Computed properties of Mg2Zn3SSe4 (P1)

Mg2Zn3SSe4 was derived from Zn5SSe4 (I-4; itself made from ZnSe by substitution) by replacing 40% of the Zn by Mg in an ordered pattern.

Structure relaxed by PBEsol in the program VASP. Also run on that structure: the hybrid HSE06 (VASP). Relaxed separately: the machine-learned potential PET-MAD-S 1.6.

Computing times, on virtual CPUs of a shared Intel Xeon server
Method | k-points | One run
PBEsol (VASP) | 5×5×5 | 2.6 min on 2 CPUs
HSE06 (VASP) | 3×3×3 | 4.1 min on 16 CPUs
HSE06+BSE (VASP) | 5×5×5 | 66 min on 16 CPUs
PET-MAD-S 1.6 | n/a | under 1 s on 1 CPU
One run is the wall time to compute the 10-atom cell from scratch, at fixed geometry with those k-points, plus any analysis of its bands, orbitals and charges, which differs between methods. The time of a method with +BSE in its name includes its semilocal bands and screening, but not the run whose gap it borrows.

The formation energy's elemental references include the S8 molecule.

Property | PBEsol | HSE06 | PET-MAD-S 1.6
Band gap (eV) | 1.86 | 3.08 | n/a
Formation energy (eV/atom) | −0.902 | n/a | −1.128
Volume per atom (Å³) | 23.14 | n/a | 23.40
Bulk modulus (GPa) | 60 | n/a | 57

In PBEsol the gap is direct; the valence edge is mainly Se p; the conduction edge is mainly Se s and Zn s. The hybrid DSH in the program VASP has no result, as it needs a permittivity, and no sound one was reached. Excitons were added by the Bethe-Salpeter equation (HSE06+BSE, in VASP), on r2SCAN bands moved rigidly to the gap of HSE06. The equation's k-mesh and limited bands can put its refractive index 5% off, or 10% near the absorption edge. HSE06's gap is often 1 to 3 eV too narrow in a wide-gap crystal, and about 1 eV in a thin film, which puts the excitons too low by as much, and an index up to 15% too high. In HSE06+BSE, the mean refractive index at 589 nm is 2.65.

At 0 K, PBEsol finds no imaginary vibration at the zone centre. Its PBEsol energy of mixing from Zn5SSe4 and Mg5SSe4 in the I-4 structure is +14 meV/atom.

The crystal is triclinic (P1). Its primitive cell in extended XYZ format, in Å:
10
Lattice="-4.4924 4.4713 2.8472 4.4915 -4.4788 2.8578 4.5316 4.518 -2.8591" pbc="T T T"
S 0.062 4.555 1.358
Zn 5.365 1.753 -0.065
Zn 1.765 3.633 0.039
Zn 2.797 0.898 2.908
Mg -0.85 2.777 2.786
Mg 0.033 8.959 -0.004
Se 2.616 5.396 -1.425
Se 0.996 1.826 4.278
Se 3.573 2.632 1.362
Se 1.827 -0.904 1.555